Relaxed structures: RbAu2PSe4

Biaxial strain was applied to RbAu2PSe4 in the (001) plane. Positive strain is tensile. Indices refer to the conventional cell of the ordered crystal (I222). The atoms and the rest of the lattice relaxed, so that the only stress is the imposed one.

RbAu2PSe4 (I222), relaxed in r2SCAN+SOC:
{"group": "I222", "cell": {"a": 6.43, "b": 8.323, "c": 8.875}, "sites": [["Au", "4j", 0, 0.5, 0.1665], ["P", "2c", 0, 0, 0.5], ["Rb", "2a", 0, 0, 0], ["Se", "8k", 0.1885, 0.164, 0.3526]]}

RbAu2PSe4 (I222), +0.75% biaxial strain in the (001) plane, relaxed in HSE06:
{"group": "I222", "cell": {"a": 6.485, "b": 8.59, "c": 8.964}, "sites": [["Au", "4j", 0, 0.5, 0.1653], ["P", "2c", 0, 0, 0.5], ["Rb", "2a", 0, 0, 0], ["Se", "8k", 0.1875, 0.1568, 0.3544]]}

RbAu2PSe4 (I222), +0.75% biaxial strain in the (001) plane, relaxed in PBEsol:
{"group": "I222", "cell": {"a": 6.444, "b": 8.063, "c": 8.674}, "sites": [["Au", "4j", 0, 0.5, 0.1687], ["P", "2c", 0, 0, 0.5], ["Rb", "2a", 0, 0, 0], ["Se", "8k", 0.1891, 0.1697, 0.3497]]}

RbAu2PSe4 (I222), +0.75% biaxial strain in the (001) plane, relaxed in r2SCAN:
{"group": "I222", "cell": {"a": 6.481, "b": 8.389, "c": 8.811}, "sites": [["Au", "4j", 0, 0.5, 0.1677], ["P", "2c", 0, 0, 0.5], ["Rb", "2a", 0, 0, 0], ["Se", "8k", 0.1887, 0.1623, 0.3525]]}

RbAu2PSe4 (I222), +0.75% biaxial strain in the (001) plane, relaxed in r2SCAN+SOC:
{"group": "I222", "cell": {"a": 6.478, "b": 8.386, "c": 8.82}, "sites": [["Au", "4j", 0, 0.5, 0.1664], ["P", "2c", 0, 0, 0.5], ["Rb", "2a", 0, 0, 0], ["Se", "8k", 0.1893, 0.162, 0.3522]]}

RbAu2PSe4 (I222), +1.5% biaxial strain in the (001) plane, relaxed in HSE06 (doubtful: two programs disagree under PBEsol):
{"group": "I222", "cell": {"a": 6.533, "b": 8.654, "c": 8.914}, "sites": [["Au", "4j", 0, 0.5, 0.1653], ["P", "2c", 0, 0, 0.5], ["Rb", "2a", 0, 0, 0], ["Se", "8k", 0.1882, 0.1548, 0.3539]]}

RbAu2PSe4 (I222), +1.5% biaxial strain in the (001) plane, relaxed in PBEsol (doubtful: two programs disagree under PBEsol):
{"group": "I222", "cell": {"a": 6.492, "b": 8.123, "c": 8.623}, "sites": [["Au", "4j", 0, 0.5, 0.1687], ["P", "2c", 0, 0, 0.5], ["Rb", "2a", 0, 0, 0], ["Se", "8k", 0.19, 0.1677, 0.3493]]}

RbAu2PSe4 (I222), +1.5% biaxial strain in the (001) plane, relaxed in r2SCAN (doubtful: two programs disagree under PBEsol):
{"group": "I222", "cell": {"a": 6.529, "b": 8.451, "c": 8.761}, "sites": [["Au", "4j", 0, 0.5, 0.1675], ["P", "2c", 0, 0, 0.5], ["Rb", "2a", 0, 0, 0], ["Se", "8k", 0.1894, 0.1604, 0.352]]}

RbAu2PSe4 (I222), +1.5% biaxial strain in the (001) plane, relaxed in r2SCAN+SOC:
{"group": "I222", "cell": {"a": 6.526, "b": 8.448, "c": 8.772}, "sites": [["Au", "4j", 0, 0.5, 0.1662], ["P", "2c", 0, 0, 0.5], ["Rb", "2a", 0, 0, 0], ["Se", "8k", 0.1901, 0.1601, 0.3517]]}

RbAu2PSe4 (I222), +2.25% biaxial strain in the (001) plane, relaxed in HSE06 (doubtful: two programs disagree under PBEsol):
{"group": "I222", "cell": {"a": 6.582, "b": 8.718, "c": 8.875}, "sites": [["Au", "4j", 0, 0.5, 0.1651], ["P", "2c", 0, 0, 0.5], ["Rb", "2a", 0, 0, 0], ["Se", "8k", 0.1888, 0.1528, 0.3534]]}

RbAu2PSe4 (I222), +2.25% biaxial strain in the (001) plane, relaxed in PBEsol (doubtful: two programs disagree under PBEsol):
{"group": "I222", "cell": {"a": 6.54, "b": 8.183, "c": 8.579}, "sites": [["Au", "4j", 0, 0.5, 0.1686], ["P", "2c", 0, 0, 0.5], ["Rb", "2a", 0, 0, 0], ["Se", "8k", 0.1908, 0.1657, 0.349]]}

RbAu2PSe4 (I222), +2.25% biaxial strain in the (001) plane, relaxed in r2SCAN (doubtful: two programs disagree under PBEsol):
{"group": "I222", "cell": {"a": 6.578, "b": 8.514, "c": 8.719}, "sites": [["Au", "4j", 0, 0.5, 0.1674], ["P", "2c", 0, 0, 0.5], ["Rb", "2a", 0, 0, 0], ["Se", "8k", 0.1901, 0.1584, 0.3516]]}

RbAu2PSe4 (I222), +2.25% biaxial strain in the (001) plane, relaxed in r2SCAN+SOC:
{"group": "I222", "cell": {"a": 6.574, "b": 8.511, "c": 8.729}, "sites": [["Au", "4j", 0, 0.5, 0.166], ["P", "2c", 0, 0, 0.5], ["Rb", "2a", 0, 0, 0], ["Se", "8k", 0.1908, 0.1581, 0.3513]]}

RbAu2PSe4 (I222), +2.25% biaxial strain in the (001) plane, other dimensions held, relaxed in HSE06 (doubtful: two programs disagree under PBEsol):
{"group": "I222", "cell": {"a": 6.582, "b": 8.718, "c": 9.014}, "sites": [["Au", "4j", 0, 0.5, 0.1626], ["P", "2c", 0, 0, 0.5], ["Rb", "2a", 0, 0, 0], ["Se", "8k", 0.1885, 0.1524, 0.3548]]}

RbAu2PSe4 (I222), +2.25% biaxial strain in the (001) plane, other dimensions held, relaxed in PBEsol (doubtful: two programs disagree under PBEsol):
{"group": "I222", "cell": {"a": 6.54, "b": 8.183, "c": 8.732}, "sites": [["Au", "4j", 0, 0.5, 0.1658], ["P", "2c", 0, 0, 0.5], ["Rb", "2a", 0, 0, 0], ["Se", "8k", 0.1904, 0.1649, 0.3503]]}

RbAu2PSe4 (I222), +2.25% biaxial strain in the (001) plane, other dimensions held, relaxed in r2SCAN (doubtful: two programs disagree under PBEsol):
{"group": "I222", "cell": {"a": 6.578, "b": 8.514, "c": 8.867}, "sites": [["Au", "4j", 0, 0.5, 0.1647], ["P", "2c", 0, 0, 0.5], ["Rb", "2a", 0, 0, 0], ["Se", "8k", 0.1896, 0.1578, 0.353]]}

RbAu2PSe4 (I222), +2.25% biaxial strain in the (001) plane, other dimensions held, relaxed in r2SCAN+SOC:
{"group": "I222", "cell": {"a": 6.574, "b": 8.511, "c": 8.875}, "sites": [["Au", "4j", 0, 0.5, 0.1634], ["P", "2c", 0, 0, 0.5], ["Rb", "2a", 0, 0, 0], ["Se", "8k", 0.1903, 0.1575, 0.3526]]}
